Relaxed structures: Ga4Al2P3Sb3

In Ga4Al2P3Sb3, one Al atom in 6 (next to 2 P and 2 Sb) was replaced by Ge or In. All runs used one cell of 36 atoms, in which the atoms and the lattice relaxed.

Ga4Al2P3Sb3 (Cm), relaxed in r2SCAN:
{"group": "Cm", "cell": {"a": 13.554, "b": 4.1, "c": 11.637, "beta": 114.97}, "sites": [["Al", "2a", 0.1639, 0.5, 0.3595], ["Al", "2a", 0.3265, 0, 0.1673], ["Ga", "2a", 0.0127, 0, 0.5197], ["Ga", "2a", 0.1695, 0.5, 0.8096], ["Ga", "2a", 0.3397, 0, 0.6654], ["Ga", "2a", 0.4848, 0.5, 0.9773], ["P", "2a", 0.0029, 0.5, 0.6255], ["P", "2a", 0.1696, 0, 0.4747], ["P", "2a", 0.332, 0.5, 0.7758], ["Sb", "2a", 0.0002, 0.5, 0.1241], ["Sb", "2a", 0.1634, 0, 0.9426], ["Sb", "2a", 0.3348, 0.5, 0.3085]]}

Ga4Al2P3Sb3 (Cm), relaxed in PBEsol:
{"group": "Cm", "cell": {"a": 13.502, "b": 4.087, "c": 11.603, "beta": 114.93}, "sites": [["Al", "2a", 0.1636, 0.5, 0.3599], ["Al", "2a", 0.3261, 0, 0.1672], ["Ga", "2a", 0.013, 0, 0.5203], ["Ga", "2a", 0.1696, 0.5, 0.8091], ["Ga", "2a", 0.3401, 0, 0.6654], ["Ga", "2a", 0.4843, 0.5, 0.9768], ["P", "2a", 0.0027, 0.5, 0.6254], ["P", "2a", 0.1699, 0, 0.4754], ["P", "2a", 0.3319, 0.5, 0.7752], ["Sb", "2a", 0.0005, 0.5, 0.124], ["Sb", "2a", 0.1631, 0, 0.9421], ["Sb", "2a", 0.3351, 0.5, 0.3092]]}

Ga4Al2P3Sb3 (Cm), relaxed in r2SCAN+SOC:
{"group": "Cm", "cell": {"a": 13.553, "b": 4.099, "c": 11.636, "beta": 114.97}, "sites": [["Al", "2a", 0.164, 0.5, 0.3595], ["Al", "2a", 0.3264, 0, 0.1673], ["Ga", "2a", 0.0127, 0, 0.5197], ["Ga", "2a", 0.1694, 0.5, 0.8096], ["Ga", "2a", 0.3397, 0, 0.6654], ["Ga", "2a", 0.4848, 0.5, 0.9773], ["P", "2a", 0.0028, 0.5, 0.6255], ["P", "2a", 0.1696, 0, 0.4747], ["P", "2a", 0.332, 0.5, 0.7758], ["Sb", "2a", 0.0002, 0.5, 0.1242], ["Sb", "2a", 0.1634, 0, 0.9426], ["Sb", "2a", 0.3348, 0.5, 0.3085]]}

Ge substituting for Al (next to 2 P and 2 Sb) in Ga4Al2P3Sb3 (Cm), 1 in 6, relaxed in r2SCAN:
36
Lattice="6.7447 -6.1799 0.0156 6.7447 6.1799 0.0156 -4.8808 0 10.5859" pbc="T T T"
Sb 6.151 0 1.237
Sb 6.138 -4.124 1.343
Sb 6.138 4.124 1.343
Al 10.305 -2.069 1.796
Al 3.602 0 1.785
Al 10.305 2.069 1.796
Sb 3.03 -2.052 3.283
Sb 9.725 0 3.289
Sb 3.03 2.052 3.283
Al 0.462 -2.036 3.823
Ge 7.118 0 3.812
Al 0.462 2.036 3.823
P -0.041 0 5.03
P 6.74 -2.129 5.087
P 6.74 2.129 5.087
Ga 4.393 -2.069 5.524
Ga -2.388 0 5.512
Ga 4.393 2.069 5.524
P 3.735 -4.121 6.642
P 3.745 0 6.629
P 3.735 4.121 6.642
Ga 1.337 0 7.046
Ga 1.344 -4.115 7.067
Ga 1.344 4.115 7.067
P 0.696 -2.061 8.207
P 7.442 0 8.241
P 0.696 2.061 8.207
Ga -1.662 -2.054 8.575
Ga 5.075 0 8.592
Ga -1.662 2.054 8.575
Sb 4.353 -2.067 9.991
Sb -2.385 0 9.99
Sb 4.353 2.067 9.991
Ga 1.762 -2.087 10.334
Ga 1.762 2.087 10.334
Ga 8.509 0 10.385

Ge substituting for Al (next to 2 P and 2 Sb) in Ga4Al2P3Sb3 (Cm), 1 in 6, relaxed in PBEsol:
36
Lattice="6.7176 -6.1614 0.0168 6.7176 6.1614 0.0168 -4.8593 0 10.551" pbc="T T T"
Sb 6.136 0 1.246
Sb 6.117 -4.113 1.34
Sb 6.117 4.113 1.34
Al 10.258 -2.062 1.792
Al 3.585 0 1.78
Al 10.258 2.062 1.792
Sb 3.018 -2.046 3.28
Sb 9.686 0 3.288
Sb 3.018 2.046 3.28
Al 7.171 -4.131 3.831
Ge 7.087 0 3.81
Al 7.171 4.131 3.831
P -0.04 0 5.021
P 6.716 -2.115 5.071
P 6.716 2.115 5.071
Ga 4.378 -2.06 5.513
Ga -2.376 0 5.5
Ga 4.378 2.06 5.513
P 3.723 -4.107 6.619
P 3.728 0 6.606
P 3.723 4.107 6.619
Ga 1.345 -4.105 7.045
Ga 1.336 0 7.024
Ga 1.345 4.105 7.045
P 0.697 -2.055 8.173
P 7.417 0 8.21
P 0.697 2.055 8.173
Ga -1.65 -2.049 8.542
Ga -1.65 2.049 8.542
Ga 5.059 0 8.56
Sb 4.336 -2.061 9.955
Sb -2.372 0 9.952
Sb 4.336 2.061 9.955
Ga 1.75 -2.082 10.299
Ga 8.474 0 10.348
Ga 1.75 2.082 10.299

Ge substituting for Al (next to 2 P and 2 Sb) in Ga4Al2P3Sb3 (Cm), 1 in 6, relaxed in r2SCAN+SOC:
36
Lattice="6.7432 -6.1775 0.0155 6.7432 6.1775 0.0155 -4.88 0 10.5889" pbc="T T T"
Sb 6.151 0 1.234
Sb 6.137 -4.122 1.344
Sb 6.137 4.122 1.344
Al 10.303 -2.067 1.797
Al 3.603 0 1.783
Al 10.303 2.067 1.797
Sb 3.032 -2.051 3.283
Sb 9.72 0 3.291
Sb 3.032 2.051 3.283
Al 0.464 -2.036 3.823
Ge 7.112 0 3.812
Al 0.464 2.036 3.823
P -0.041 0 5.031
P 6.739 -2.128 5.091
P 6.739 2.128 5.091
Ga 4.392 -2.068 5.527
Ga -2.388 0 5.513
Ga 4.392 2.068 5.527
P 3.734 -4.119 6.645
P 3.743 0 6.631
P 3.734 4.119 6.645
Ga 1.336 0 7.048
Ga 1.343 -4.114 7.07
Ga 1.343 4.114 7.07
P 0.696 -2.061 8.208
P 7.44 0 8.244
P 0.696 2.061 8.208
Ga -1.662 -2.054 8.577
Ga 5.072 0 8.594
Ga -1.662 2.054 8.577
Sb 4.353 -2.067 9.995
Sb -2.386 0 9.993
Sb 4.353 2.067 9.995
Ga 1.761 -2.087 10.335
Ga 1.761 2.087 10.335
Ga 8.507 0 10.389

In substituting for Al (next to 2 P and 2 Sb) in Ga4Al2P3Sb3 (Cm), 1 in 6, relaxed in r2SCAN:
36
Lattice="6.793 -6.1766 0.0033 6.793 6.1766 0.0033 -4.9352 0 10.5938" pbc="T T T"
Sb 6.113 0 1.202
Sb 6.207 -4.107 1.314
Sb 6.207 4.107 1.314
Al 10.432 -2.085 1.76
Al 3.57 0 1.774
Al 10.432 2.085 1.76
Sb 9.959 0 3.235
Sb 3.027 -2.063 3.277
Sb 3.027 2.063 3.277
Al 7.246 -4.145 3.825
In 7.252 0 3.768
Al 7.246 4.145 3.825
P -0.028 0 5.05
P 6.728 -2.157 5.092
P 6.728 2.157 5.092
Ga 4.384 -2.079 5.526
Ga -2.382 0 5.527
Ga 4.384 2.079 5.526
P 3.726 -4.128 6.644
P 3.749 0 6.629
P 3.726 4.128 6.644
Ga 1.319 -4.107 7.07
Ga 1.342 0 7.059
Ga 1.319 4.107 7.07
P 0.681 -2.055 8.223
P 7.463 0 8.22
P 0.681 2.055 8.223
Ga -1.698 -2.054 8.584
Ga 5.098 0 8.577
Ga -1.698 2.054 8.584
Sb 4.371 -2.056 9.985
Sb -2.457 0 9.985
Sb 4.371 2.056 9.985
Ga 1.776 -2.071 10.332
Ga 1.776 2.071 10.332
Ga 8.535 0 10.356

In substituting for Al (next to 2 P and 2 Sb) in Ga4Al2P3Sb3 (Cm), 1 in 6, relaxed in PBEsol:
36
Lattice="6.7662 -6.1552 0.0034 6.7662 6.1552 0.0034 -4.9155 0 10.5653" pbc="T T T"
Sb 6.087 0 1.202
Sb 6.19 -4.092 1.31
Sb 6.19 4.092 1.31
Al 10.388 -2.081 1.753
Al 3.545 0 1.772
Al 10.388 2.081 1.753
Sb 9.926 0 3.23
Sb 3.014 -2.057 3.278
Sb 3.014 2.057 3.278
Al 7.209 -4.129 3.819
In 7.225 0 3.757
Al 7.209 4.129 3.819
P -0.03 0 5.044
P 6.703 -2.142 5.082
P 6.703 2.142 5.082
Ga 4.368 -2.07 5.518
Ga -2.372 0 5.519
Ga 4.368 2.07 5.518
P 3.71 -4.113 6.625
P 3.732 0 6.61
P 3.71 4.113 6.625
Ga 1.341 0 7.041
Ga 1.319 -4.094 7.051
Ga 1.319 4.094 7.051
P 0.679 -2.048 8.195
P 7.436 0 8.191
P 0.679 2.048 8.195
Ga 5.083 0 8.548
Ga -1.687 -2.046 8.556
Ga -1.687 2.046 8.556
Sb 4.353 -2.048 9.953
Sb -2.45 0 9.954
Sb 4.353 2.048 9.953
Ga 1.765 -2.062 10.3
Ga 8.496 0 10.324
Ga 1.765 2.062 10.3

In substituting for Al (next to 2 P and 2 Sb) in Ga4Al2P3Sb3 (Cm), 1 in 6, relaxed in r2SCAN+SOC:
36
Lattice="6.7923 -6.1756 0.0033 6.7923 6.1756 0.0033 -4.9348 0 10.5929" pbc="T T T"
Sb 6.113 0 1.202
Sb 6.206 -4.107 1.314
Sb 6.206 4.107 1.314
Al 10.43 -2.084 1.76
Al 3.571 0 1.774
Al 10.43 2.084 1.76
Sb 9.957 0 3.235
Sb 3.027 -2.062 3.276
Sb 3.027 2.062 3.276
Al 7.246 -4.144 3.824
In 7.251 0 3.767
Al 7.246 4.144 3.824
P -0.028 0 5.049
P 6.728 -2.156 5.092
P 6.728 2.156 5.092
Ga 4.383 -2.079 5.525
Ga -2.381 0 5.526
Ga 4.383 2.079 5.525
P 3.725 -4.127 6.643
P 3.748 0 6.628
P 3.725 4.127 6.643
Ga 1.318 -4.106 7.07
Ga 1.342 0 7.058
Ga 1.318 4.106 7.07
P 0.681 -2.055 8.223
P 7.462 0 8.219
P 0.681 2.055 8.223
Ga -1.698 -2.054 8.583
Ga 5.097 0 8.576
Ga -1.698 2.054 8.583
Sb 4.37 -2.056 9.984
Sb -2.457 0 9.984
Sb 4.37 2.056 9.984
Ga 1.775 -2.071 10.332
Ga 1.775 2.071 10.332
Ga 8.535 0 10.356
